Crystal record: SrBaNI (P-3m1)

This crystal was derived from SrCaNI (P-3m1) by replacing Ca by Ba.

Method
r2SCAN: meta-GGA DFT (VASP), gave the structure
HSE06: hybrid DFT (Quantum ESPRESSO), at the r2SCAN geometry

Computing times, on virtual CPUs of a shared Intel Xeon server
Method | k-points | One run
r2SCAN (VASP) | 8×8×2 | not given
MS2 (GPAW) | 8×8×2 | 8.7 min on 2 CPUs
TM (VASP) | 8×8×2 | not given
HSE06 (Quantum ESPRESSO) | 5×5×1 | not given
RS-DDH (VASP) | 5×5×1 | not given
One run is the wall time to compute the 8-atom cell from scratch, at fixed geometry with those k-points, plus any analysis of its bands, orbitals and charges, which differs between methods. One run of RS-DDH (VASP) leaves out the run for its permittivity.

The HSE06 k-mesh misses a band edge, which was reached by a step of 0.11 eV along the r2SCAN bands. Spin-orbit coupling is left out of the properties listed below, though the crystal holds I. The formation energy's elemental references include the I2 molecule. For the thermal conductivity, force constants were fitted to randomly displaced supercells, with k-meshes of their own, for the phonons' Boltzmann equation with three-phonon, four-phonon and isotope scattering. The crystal is perfect, ordered and at its 0 K volume, and conduction and scattering by electrons are left out. With r2SCAN or PBEsol, half of about 90 measured crystals came within a fifth and nine in ten within a factor of 2, not counting the softest and most anharmonic, for which no value is given. Heat that tunnels between modes is added, by Wigner's formula. Where no program gave Born charges under r2SCAN, PBEsol's were used, which in eleven tests changed a value by up to 4%. Where vibrations are sensitive to thermal motion, as here, PBEsol has typically come out a sixth too low. A random alloy can conduct several times less than an ordered one, and tens of times less if its masses differ widely. A learned potential lacks long-range dipole forces, and is typically 10 to 25% from DFT.

Structure
The crystal is trigonal (P-3m1). Its primitive cell in JSON:
{"lattice_angstrom": [[4.1031, 0.0, 0.0], [-2.0515, 3.5534, 0.0], [0.0, 0.0, 16.145]], "species": ["N", "N", "Ba", "Ba", "Sr", "Sr", "I", "I"], "fractional": [[0.0, 0.0, 0.0], [0.0, 0.0, 0.5], [0.3333, 0.6667, 0.4089], [0.6667, 0.3333, 0.5911], [0.3333, 0.6667, 0.0805], [0.6667, 0.3333, 0.9195], [0.3333, 0.6667, 0.7627], [0.6667, 0.3333, 0.2373]]}

Properties
Property | r2SCAN | HSE06
Band gap (eV) | 1.36 | 1.99
Formation energy (eV/atom) | −1.358 | n/a
Volume per atom (Å³) | 29.42 | n/a
Mean lattice thermal conductivity at 300 K (W/(m K)) | 1.58 | n/a

In r2SCAN the gap is direct; the valence edge is mainly N p; the conduction edge is mainly Ba d. In VASP, PBEsol gives a mean lattice thermal conductivity at 300 K of 1.38 W/(m K) (while in Quantum ESPRESSO it gives 1.50 W/(m K)).

Stability
At 0 K, r2SCAN finds no imaginary vibration at the zone centre.